Relaxed structures: Cu2ZnSnS4

In Cu2ZnSnS4, a fraction x of the Sn atoms was replaced by Pb. Every composition used one cell of 16 atoms with 2 of these sites, and the atoms and the lattice relaxed.

Cu2ZnSnS4 (Pmn21), relaxed in r2SCAN (VASP):
{"group": "Pmn2_1", "cell": {"a": 7.605, "b": 6.614, "c": 6.304}, "sites": [["Cu", "4b", 0.2489, 0.1684, 0.4989], ["S", "2a", 0, 0.3298, 0.6157], ["S", "2a", 0, 0.6823, 0.1316], ["S", "4b", 0.2435, 0.8447, 0.636], ["Sn", "2a", 0, 0.3363, 0.0027], ["Zn", "2a", 0, 0.6672, 0.5035]]}

Cu2ZnSnS4 (Pmn21), relaxed in WC (SIESTA):
{"group": "Pmn2_1", "cell": {"a": 7.585, "b": 6.583, "c": 6.279}, "sites": [["Cu", "4b", 0.2488, 0.1702, 0.4993], ["S", "2a", 0, 0.3303, 0.6086], ["S", "2a", 0, 0.6887, 0.1327], ["S", "4b", 0.2402, 0.8492, 0.6385], ["Sn", "2a", 0, 0.3363, 0.0026], ["Zn", "2a", 0, 0.669, 0.5038]]}

Cu4Zn2SnPbS8 (Pm), relaxed in PBEsol (VASP):
{"group": "Pm", "cell": {"a": 6.292, "b": 7.626, "c": 6.607, "beta": 90.14}, "sites": [["Cu", "2c", 0.0033, 0.2534, 0.1679], ["Cu", "2c", 0.4991, 0.2507, 0.8324], ["Pb", "1a", 0.0015, 0, 0.6628], ["S", "1a", 0.132, 0, 0.2939], ["S", "1a", 0.59, 0, 0.6727], ["S", "1b", 0.1136, 0.5, 0.3316], ["S", "1b", 0.6331, 0.5, 0.6852], ["S", "2c", 0.1424, 0.2706, 0.854], ["S", "2c", 0.6397, 0.2432, 0.155], ["Sn", "1b", 0.5041, 0.5, 0.3365], ["Zn", "1a", 0.4996, 0, 0.3307], ["Zn", "1b", 0.0041, 0.5, 0.6678]]}

Cu4Zn2SnPbS8 (Pm), relaxed in WC (SIESTA):
{"group": "Pm", "cell": {"a": 6.316, "b": 7.66, "c": 6.625, "beta": 90.07}, "sites": [["Cu", "2c", 0.0027, 0.255, 0.17], ["Cu", "2c", 0.5014, 0.2512, 0.8308], ["Pb", "1a", 0.0021, 0, 0.6658], ["S", "1a", 0.1326, 0, 0.2888], ["S", "1a", 0.582, 0, 0.6681], ["S", "1b", 0.1091, 0.5, 0.3357], ["S", "1b", 0.6344, 0.5, 0.6863], ["S", "2c", 0.1458, 0.2759, 0.8583], ["S", "2c", 0.6413, 0.2414, 0.1521], ["Sn", "1b", 0.5028, 0.5, 0.3347], ["Zn", "1a", 0.4978, 0, 0.3264], ["Zn", "1b", 0.0036, 0.5, 0.6717]]}

Cu2ZnPbS4 (Pmn21), relaxed in r2SCAN (VASP):
{"group": "Pmn2_1", "cell": {"a": 7.74, "b": 6.691, "c": 6.38}, "sites": [["Cu", "4b", 0.2472, 0.1661, 0.5035], ["Pb", "2a", 0, 0.3372, 0.0015], ["S", "2a", 0, 0.3338, 0.5914], ["S", "2a", 0, 0.7035, 0.1344], ["S", "4b", 0.2315, 0.8511, 0.6446], ["Zn", "2a", 0, 0.6742, 0.4999]]}

Cu2ZnPbS4 (Pmn21), relaxed in WC (SIESTA):
{"group": "Pmn2_1", "cell": {"a": 7.741, "b": 6.643, "c": 6.365}, "sites": [["Cu", "4b", 0.2476, 0.1697, 0.5049], ["Pb", "2a", 0, 0.3307, 0.0001], ["S", "2a", 0, 0.3385, 0.5792], ["S", "2a", 0, 0.7086, 0.135], ["S", "4b", 0.2247, 0.8583, 0.6505], ["Zn", "2a", 0, 0.6799, 0.4984]]}
